Relaxed structures: SrCaMgAsSb

In SrCaMgAsSb, a fraction x of the Mg atoms was replaced by Cd. Every composition used one cell of 10 atoms with 2 of these sites, and the atoms and the lattice relaxed.

SrCaMgAsSb (Cmc21), relaxed in MS1 (VASP):
{"group": "Cmc2_1", "cell": {"a": 4.522, "b": 17.256, "c": 7.719}, "sites": [["As", "4a", 0, 0.1677, 0.3986], ["Ca", "4a", 0, 0.0345, 0.6415], ["Mg", "4a", 0, 0.4036, 0.8095], ["Sb", "4a", 0, 0.4351, 0.435], ["Sr", "4a", 0, 0.2107, 0.0001]]}

SrCaMgAsSb (Cmc21), relaxed in LAK (VASP):
{"group": "Cmc2_1", "cell": {"a": 4.531, "b": 17.277, "c": 7.735}, "sites": [["As", "4a", 0, 0.1671, 0.3989], ["Ca", "4a", 0, 0.034, 0.6411], ["Mg", "4a", 0, 0.4042, 0.8098], ["Sb", "4a", 0, 0.4344, 0.4339], ["Sr", "4a", 0, 0.211, 0.001]]}

SrCaMgAsSb (Cmc21), relaxed in LDA (SIESTA):
{"group": "Cmc2_1", "cell": {"a": 4.453, "b": 16.792, "c": 7.426}, "sites": [["As", "4a", 0, 0.168, 0.4047], ["Ca", "4a", 0, 0.0318, 0.6409], ["Mg", "4a", 0, 0.404, 0.8116], ["Sb", "4a", 0, 0.4322, 0.4289], ["Sr", "4a", 0, 0.2111, 0.9987]]}

Sr2Ca2MgCdAs2Sb2 (Cm), relaxed in PBEsol (our DFT code):
{"group": "Cm", "cell": {"a": 16.965, "b": 4.482, "c": 7.51, "beta": 90.01}, "sites": [["As", "2a", 0.171, 0, 0.4087], ["As", "2a", 0.3314, 0.5, 0.905], ["Ca", "2a", 0.0335, 0, 0.637], ["Ca", "2a", 0.4681, 0.5, 0.141], ["Cd", "2a", 0.0953, 0.5, 0.3069], ["Mg", "2a", 0.403, 0, 0.8126], ["Sb", "2a", 0.067, 0.5, 0.9253], ["Sb", "2a", 0.432, 0, 0.4309], ["Sr", "2a", 0.2104, 0, 0.0023], ["Sr", "2a", 0.2884, 0.5, 0.4998]]}

Sr2Ca2MgCdAs2Sb2 (Cm), relaxed in r2SCAN (our DFT code):
{"group": "Cm", "cell": {"a": 17.187, "b": 4.508, "c": 7.64, "beta": 90.1}, "sites": [["As", "2a", 0.1678, 0, 0.9023], ["As", "2a", 0.3291, 0.5, 0.406], ["Ca", "2a", 0.0338, 0, 0.1415], ["Ca", "2a", 0.4648, 0.5, 0.6372], ["Cd", "2a", 0.4048, 0, 0.3057], ["Mg", "2a", 0.0969, 0.5, 0.8114], ["Sb", "2a", 0.0668, 0.5, 0.4347], ["Sb", "2a", 0.4348, 0, 0.9278], ["Sr", "2a", 0.2112, 0, 0.5005], ["Sr", "2a", 0.2899, 0.5, 0.0023]]}

Sr2Ca2MgCdAs2Sb2 (Cm), relaxed in MS1 (VASP):
{"group": "Cm", "cell": {"a": 17.232, "b": 4.531, "c": 7.689, "beta": 90.07}, "sites": [["As", "2a", 0.1678, 0, 0.9007], ["As", "2a", 0.3296, 0.5, 0.4043], ["Ca", "2a", 0.0334, 0, 0.1416], ["Ca", "2a", 0.4653, 0.5, 0.6378], ["Cd", "2a", 0.4051, 0, 0.3047], ["Mg", "2a", 0.0968, 0.5, 0.8114], ["Sb", "2a", 0.0664, 0.5, 0.4347], ["Sb", "2a", 0.4345, 0, 0.9294], ["Sr", "2a", 0.2115, 0, 0.5009], ["Sr", "2a", 0.2896, 0.5, 0.0039]]}

Sr2Ca2MgCdAs2Sb2 (Cm), relaxed in LAK (VASP):
{"group": "Cm", "cell": {"a": 17.384, "b": 4.554, "c": 7.717, "beta": 90.37}, "sites": [["As", "2a", 0.1678, 0, 0.902], ["As", "2a", 0.3277, 0.5, 0.4078], ["Ca", "2a", 0.0344, 0, 0.1394], ["Ca", "2a", 0.4659, 0.5, 0.6361], ["Cd", "2a", 0.4043, 0, 0.3078], ["Mg", "2a", 0.0968, 0.5, 0.8113], ["Sb", "2a", 0.0676, 0.5, 0.434], ["Sb", "2a", 0.435, 0, 0.926], ["Sr", "2a", 0.2106, 0, 0.5028], ["Sr", "2a", 0.29, 0.5, 0.0022]]}

Sr2Ca2MgCdAs2Sb2 (Cm), relaxed in LDA (SIESTA):
{"group": "Cm", "cell": {"a": 16.762, "b": 4.453, "c": 7.367, "beta": 90.1}, "sites": [["As", "2a", 0.1703, 0, 0.412], ["As", "2a", 0.3318, 0.5, 0.9081], ["Ca", "2a", 0.0313, 0, 0.6362], ["Ca", "2a", 0.4707, 0.5, 0.1409], ["Cd", "2a", 0.0947, 0.5, 0.3086], ["Mg", "2a", 0.4035, 0, 0.8141], ["Sb", "2a", 0.0688, 0.5, 0.9219], ["Sb", "2a", 0.4302, 0, 0.4273], ["Sr", "2a", 0.2108, 0, 0.0019], ["Sr", "2a", 0.2879, 0.5, 0.4985]]}

SrCaCdAsSb (Cmc21), relaxed in PBEsol (our DFT code):
{"group": "Cmc2_1", "cell": {"a": 4.487, "b": 16.921, "c": 7.483}, "sites": [["As", "4a", 0, 0.1707, 0.411], ["Ca", "4a", 0, 0.0317, 0.6369], ["Cd", "4a", 0, 0.4047, 0.8086], ["Sb", "4a", 0, 0.4306, 0.424], ["Sr", "4a", 0, 0.2119, 0.0042]]}

SrCaCdAsSb (Cmc21), relaxed in r2SCAN (our DFT code):
{"group": "Cmc2_1", "cell": {"a": 4.52, "b": 17.187, "c": 7.615}, "sites": [["As", "4a", 0, 0.1708, 0.0911], ["Ca", "4a", 0, 0.0338, 0.8631], ["Cd", "4a", 0, 0.4045, 0.6923], ["Sb", "4a", 0, 0.4324, 0.0729], ["Sr", "4a", 0, 0.2112, 0.4959]]}

SrCaCdAsSb (Cmc21), relaxed in MS1 (VASP):
{"group": "Cmc2_1", "cell": {"a": 4.544, "b": 17.185, "c": 7.657}, "sites": [["As", "4a", 0, 0.1702, 0.0938], ["Ca", "4a", 0, 0.0332, 0.8622], ["Cd", "4a", 0, 0.4052, 0.6927], ["Sb", "4a", 0, 0.4324, 0.0715], ["Sr", "4a", 0, 0.2116, 0.4951]]}
